Orthorhombic Ni2CoIn3 from first principles

This crystal was derived from Ni2AuIn3 (Cmmm; itself made from NiIn by substitution) by replacing Au by Co.

We optimised the atoms and lattice with plane-wave r2SCAN in VASP, keeping the symmetry. For comparison we relaxed it with PBEsol (GPAW), the machine-learned potential PET-OMat-S and LDA (VASP).

Computing times, on virtual CPUs of a shared Intel Xeon server
Method | k-points | One run
r2SCAN (VASP) | 7×7×8 | not given
PBEsol (GPAW) | 7×7×8 | 2.3 min on 4 CPUs
LDA (VASP) | 7×7×8 | not given
rSCAN (VASP) | 7×7×8 | not given
PET-OMat-S | n/a | under 1 s on 1 CPU
One run is the wall time to compute the 6-atom cell from scratch, at fixed geometry with those k-points, plus any analysis of its bands, orbitals and charges, which differs between methods.

The properties listed below are for a state with no moment on Co or Ni. The density of states is a broadened average over interpolated bands, and can be 20% or more from the value at the Fermi level itself. A review of the runs doubts the density of states, as the average over energy may be far from the value at the Fermi level itself, and can even change the other way.

The crystal is orthorhombic (Cmmm). Its primitive cell in extended XYZ format, in Å:
6
Lattice="2.5741 -4.62 0 2.5741 4.62 0 0 0 4.2922" pbc="T T T"
Ni 1.287 -2.31 0
Ni 1.287 2.31 0
In 2.574 -1.482 2.146
In 2.574 1.482 2.146
In 0 0 0
Co 2.574 0 0

At 0 K, PET-OMat-S finds no imaginary vibration in a supercell of 48 atoms.

Formation energy (eV/atom): r2SCAN gives −0.096, PBEsol gives −0.139, PET-OMat-S gives −0.096, LDA gives −0.167
Volume per atom (Å³): r2SCAN gives 17.01, PBEsol gives 16.69, PET-OMat-S gives 17.49, LDA gives 16.21
Bulk modulus (GPa): PET-OMat-S gives 103
Density of states at E_F (states/eV per atom): r2SCAN gives 0.56, PBEsol gives 0.62, LDA gives 0.58

It has no band gap in r2SCAN, and the states at the Fermi level are mainly Co d and Ni d.